Computed properties of MgZnCd3Te5 (P1)

MgZnCd3Te5 was modelled from MgZn4Se5 (I-4; itself made from ZnSe by substitution) by replacing Se by Te, then replacing 75% of the Zn by Cd in an ordered pattern.

PBEsol: plane-wave DFT, gave the structure
HSE06: hybrid DFT, at the PBEsol geometry
PET-OMat-S: machine-learned potential, relaxed for itself

Computing times, on virtual CPUs of a shared Intel Xeon server
Method | k-points | One run
PBEsol | 5×5×5 | 3.2 min on 4 CPUs
r2SCAN | 5×5×5 | 3.1 min on 4 CPUs
HSE06 | 3×3×3 | 4.1 min on 2 CPUs
PET-OMat-S | n/a | under 1 s on 1 CPU
One run is the wall time to compute the 10-atom cell from scratch, at fixed geometry with those k-points, plus any analysis of its bands, orbitals and charges, which differs between methods.

Spin-orbit coupling is left out of the properties listed below, though the crystal holds Te.

data_MgZnCd3Te5
_symmetry_space_group_name_H-M 'P1'
_symmetry_Int_Tables_number 1
_cell_length_a 6.398
_cell_length_b 7.819
_cell_length_c 7.834
_cell_angle_alpha 80.33
_cell_angle_beta 65.9
_cell_angle_gamma 65.86
loop_
_atom_site_label
_atom_site_fract_x
_atom_site_fract_y
_atom_site_fract_z
Mg1 0.2465 0.5045 0.5028
Zn1 0.4496 0.6999 0.9001
Cd1 0.0498 0.3034 0.0953
Cd2 0.6544 0.8948 0.2976
Cd3 0.8495 0.0971 0.7042
Te1 0.8795 0.4147 0.8004
Te2 0.4939 0.9863 0.9977
Te3 0.1216 0.6018 0.1879
Te4 0.6967 0.2022 0.4006
Te5 0.3085 0.7953 0.6135

Mg has 4 Te at 2.78 to 2.79 Å; Zn has 4 Te at 2.64 Å; Cd has 4 Te at 2.80 to 2.81 Å.

Method | Band gap (eV) | Formation energy (eV/atom) | Volume per atom (Å³) | Bulk modulus (GPa)
PBEsol | 1.08 | −0.470 | 32.64 | 42
HSE06 | 2.07 | n/a | n/a | n/a
PET-OMat-S | n/a | −0.546 | 34.50 | 36

In PBEsol the gap is direct; the valence edge is mainly Te p; the conduction edge is mainly Cd s and Te s.

At 0 K, PBEsol finds no imaginary vibration at the zone centre.